Relaxed structures: Ag4SnSb

In Ag4SnSb, every Ag atom was replaced by Ni, Cu, Pd or Au. Each began in the structure of Ag4SnSb, and the atoms and the lattice relaxed within its symmetry.

Ag4SnSb (P4mm), relaxed in LDA (VASP):
{"group": "P4mm", "cell": {"a": 4.148, "c": 6.755}, "sites": [["Ag", "1a", 0, 0, 0.2839], ["Ag", "1b", 0.5, 0.5, 0.7128], ["Ag", "2c", 0, 0.5, 0.0007], ["Sb", "1a", 0, 0, 0.6928], ["Sn", "1b", 0.5, 0.5, 0.3079]]}

Ag4SnSb (P4mm), relaxed in OFR2 (VASP):
{"group": "P4mm", "cell": {"a": 4.205, "c": 6.839}, "sites": [["Ag", "1a", 0, 0, 0.2866], ["Ag", "1b", 0.5, 0.5, 0.7099], ["Ag", "2c", 0, 0.5, 0.001], ["Sb", "1a", 0, 0, 0.6957], ["Sn", "1b", 0.5, 0.5, 0.3047]]}

Ag4SnSb (P4mm), relaxed in HSE06 (our DFT code):
{"group": "P4mm", "cell": {"a": 4.273, "c": 6.871}, "sites": [["Ag", "1a", 0, 0, 0.2909], ["Ag", "1b", 0.5, 0.5, 0.7072], ["Ag", "2c", 0, 0.5, 0.9996], ["Sb", "1a", 0, 0, 0.6996], ["Sn", "1b", 0.5, 0.5, 0.3019]]}

Ni4SnSb (P4mm), relaxed in LDA (VASP):
{"group": "P4mm", "cell": {"a": 3.691, "c": 6.013}, "sites": [["Ni", "1a", 0, 0, 0.2713], ["Ni", "1b", 0.5, 0.5, 0.7304], ["Ni", "2c", 0, 0.5, 0.9989], ["Sb", "1a", 0, 0, 0.691], ["Sn", "1b", 0.5, 0.5, 0.3085]]}

Ni4SnSb (P4mm), relaxed in OFR2 (VASP):
{"group": "P4mm", "cell": {"a": 3.73, "c": 6.061}, "sites": [["Ni", "1a", 0, 0, 0.2732], ["Ni", "1b", 0.5, 0.5, 0.7285], ["Ni", "2c", 0, 0.5, 0.9989], ["Sb", "1a", 0, 0, 0.6927], ["Sn", "1b", 0.5, 0.5, 0.3067]]}

Ni4SnSb (P4mm), relaxed in HSE06 (our DFT code):
{"group": "P4mm", "cell": {"a": 3.723, "c": 6.133}, "sites": [["Ni", "1a", 0, 0, 0.2984], ["Ni", "1b", 0.5, 0.5, 0.7053], ["Ni", "2c", 0, 0.5, 0.9977], ["Sb", "1a", 0, 0, 0.7092], ["Sn", "1b", 0.5, 0.5, 0.2906]]}

Cu4SnSb (P4mm), relaxed in LDA (VASP):
{"group": "P4mm", "cell": {"a": 3.863, "c": 6.093}, "sites": [["Cu", "1a", 0, 0, 0.2615], ["Cu", "1b", 0.5, 0.5, 0.7362], ["Cu", "2c", 0, 0.5, 0.9998], ["Sb", "1a", 0, 0, 0.6917], ["Sn", "1b", 0.5, 0.5, 0.31]]}

Cu4SnSb (P4mm), relaxed in r2SCAN (our DFT code):
{"group": "P4mm", "cell": {"a": 3.934, "c": 6.162}, "sites": [["Cu", "1a", 0, 0, 0.2634], ["Cu", "1b", 0.5, 0.5, 0.7339], ["Cu", "2c", 0, 0.5, 0.9997], ["Sb", "1a", 0, 0, 0.6962], ["Sn", "1b", 0.5, 0.5, 0.306]]}

Cu4SnSb (P4mm), relaxed in OFR2 (VASP):
{"group": "P4mm", "cell": {"a": 3.91, "c": 6.135}, "sites": [["Cu", "1a", 0, 0, 0.2637], ["Cu", "1b", 0.5, 0.5, 0.7341], ["Cu", "2c", 0, 0.5, 0.9998], ["Sb", "1a", 0, 0, 0.6942], ["Sn", "1b", 0.5, 0.5, 0.3074]]}

Cu4SnSb (P4mm), relaxed in HSE06 (our DFT code):
{"group": "P4mm", "cell": {"a": 3.968, "c": 6.19}, "sites": [["Cu", "1a", 0, 0, 0.2687], ["Cu", "1b", 0.5, 0.5, 0.7308], ["Cu", "2c", 0, 0.5, 0.9984], ["Sb", "1a", 0, 0, 0.6965], ["Sn", "1b", 0.5, 0.5, 0.3061]]}

Pd4SnSb (P4mm), unstable to distortion according to a learned potential, relaxed in LDA (VASP):
{"group": "P4mm", "cell": {"a": 3.946, "c": 6.549}, "sites": [["Pd", "1a", 0, 0, 0.3261], ["Pd", "1b", 0.5, 0.5, 0.6739], ["Pd", "2c", 0, 0.5, 0.9996], ["Sb", "1a", 0, 0, 0.7211], ["Sn", "1b", 0.5, 0.5, 0.2787]]}

Pd4SnSb (P4mm), unstable to distortion according to a learned potential, relaxed in r2SCAN (our DFT code):
{"group": "P4mm", "cell": {"a": 4.006, "c": 6.653}, "sites": [["Pd", "1a", 0, 0, 0.331], ["Pd", "1b", 0.5, 0.5, 0.6686], ["Pd", "2c", 0, 0.5, 0.9996], ["Sb", "1a", 0, 0, 0.7254], ["Sn", "1b", 0.5, 0.5, 0.2747]]}

Pd4SnSb (P4mm), unstable to distortion according to a learned potential, relaxed in OFR2 (VASP):
{"group": "P4mm", "cell": {"a": 3.983, "c": 6.615}, "sites": [["Pd", "1a", 0, 0, 0.3287], ["Pd", "1b", 0.5, 0.5, 0.6714], ["Pd", "2c", 0, 0.5, 0.9994], ["Sb", "1a", 0, 0, 0.7233], ["Sn", "1b", 0.5, 0.5, 0.2766]]}

Pd4SnSb (P4mm), unstable to distortion according to a learned potential, relaxed in HSE06 (our DFT code):
{"group": "P4mm", "cell": {"a": 3.993, "c": 6.657}, "sites": [["Pd", "1a", 0, 0, 0.3372], ["Pd", "1b", 0.5, 0.5, 0.6637], ["Pd", "2c", 0, 0.5, 0.9989], ["Sb", "1a", 0, 0, 0.7286], ["Sn", "1b", 0.5, 0.5, 0.2715]]}

Au4SnSb (P4mm), unstable to distortion according to a learned potential, relaxed in PBEsol (our DFT code):
{"group": "P4mm", "cell": {"a": 4.24, "c": 6.763}, "sites": [["Au", "1a", 0, 0, 0.285], ["Au", "1b", 0.5, 0.5, 0.7108], ["Au", "2c", 0, 0.5, 0.0018], ["Sb", "1a", 0, 0, 0.6889], ["Sn", "1b", 0.5, 0.5, 0.3107]]}

Au4SnSb (P4mm), unstable to distortion according to a learned potential, relaxed in LDA (VASP):
{"group": "P4mm", "cell": {"a": 4.209, "c": 6.713}, "sites": [["Au", "1a", 0, 0, 0.2849], ["Au", "1b", 0.5, 0.5, 0.7107], ["Au", "2c", 0, 0.5, 0.002], ["Sb", "1a", 0, 0, 0.6885], ["Sn", "1b", 0.5, 0.5, 0.3108]]}

Au4SnSb (P4mm), unstable to distortion according to a learned potential, relaxed in OFR2 (VASP):
{"group": "P4mm", "cell": {"a": 4.25, "c": 6.761}, "sites": [["Au", "1a", 0, 0, 0.2872], ["Au", "1b", 0.5, 0.5, 0.7082], ["Au", "2c", 0, 0.5, 0.0025], ["Sb", "1a", 0, 0, 0.6901], ["Sn", "1b", 0.5, 0.5, 0.3085]]}

Au4SnSb (P4mm), unstable to distortion according to a learned potential, relaxed in HSE06 (our DFT code):
{"group": "P4mm", "cell": {"a": 4.313, "c": 6.71}, "sites": [["Au", "1a", 0, 0, 0.289], ["Au", "1b", 0.5, 0.5, 0.7075], ["Au", "2c", 0, 0.5, 0.0009], ["Sb", "1a", 0, 0, 0.6967], ["Sn", "1b", 0.5, 0.5, 0.304]]}

Pd4SnSb (P4mm), held on the lattice of Ag4SnSb, relaxed in PBEsol (our DFT code):
{"group": "P4mm", "cell": {"a": 4.191, "c": 6.832}, "sites": [["Pd", "1a", 0, 0, 0.3252], ["Pd", "1b", 0.5, 0.5, 0.6741], ["Pd", "2c", 0, 0.5, 0.9989], ["Sb", "1a", 0, 0, 0.7319], ["Sn", "1b", 0.5, 0.5, 0.27]]}

Pd4SnSb (P4mm), held on the lattice of Ag4SnSb, relaxed in LDA (VASP):
{"group": "P4mm", "cell": {"a": 4.148, "c": 6.755}, "sites": [["Pd", "1a", 0, 0, 0.3228], ["Pd", "1b", 0.5, 0.5, 0.676], ["Pd", "2c", 0, 0.5, 0.9994], ["Sb", "1a", 0, 0, 0.7297], ["Sn", "1b", 0.5, 0.5, 0.2715]]}

Pd4SnSb (P4mm), held on the lattice of Ag4SnSb, relaxed in r2SCAN (our DFT code):
{"group": "P4mm", "cell": {"a": 4.248, "c": 6.899}, "sites": [["Pd", "1a", 0, 0, 0.3293], ["Pd", "1b", 0.5, 0.5, 0.6678], ["Pd", "2c", 0, 0.5, 0.9997], ["Sb", "1a", 0, 0, 0.7373], ["Sn", "1b", 0.5, 0.5, 0.2652]]}

Pd4SnSb (P4mm), held on the lattice of Ag4SnSb, relaxed in OFR2 (VASP):
{"group": "P4mm", "cell": {"a": 4.205, "c": 6.839}, "sites": [["Pd", "1a", 0, 0, 0.3275], ["Pd", "1b", 0.5, 0.5, 0.6707], ["Pd", "2c", 0, 0.5, 0.9994], ["Sb", "1a", 0, 0, 0.734], ["Sn", "1b", 0.5, 0.5, 0.268]]}

Pd4SnSb (P4mm), held on the lattice of Ag4SnSb, relaxed in HSE06 (our DFT code):
{"group": "P4mm", "cell": {"a": 4.273, "c": 6.873}, "sites": [["Pd", "1a", 0, 0, 0.3405], ["Pd", "1b", 0.5, 0.5, 0.6594], ["Pd", "2c", 0, 0.5, 0.9984], ["Sb", "1a", 0, 0, 0.7418], ["Sn", "1b", 0.5, 0.5, 0.2604]]}
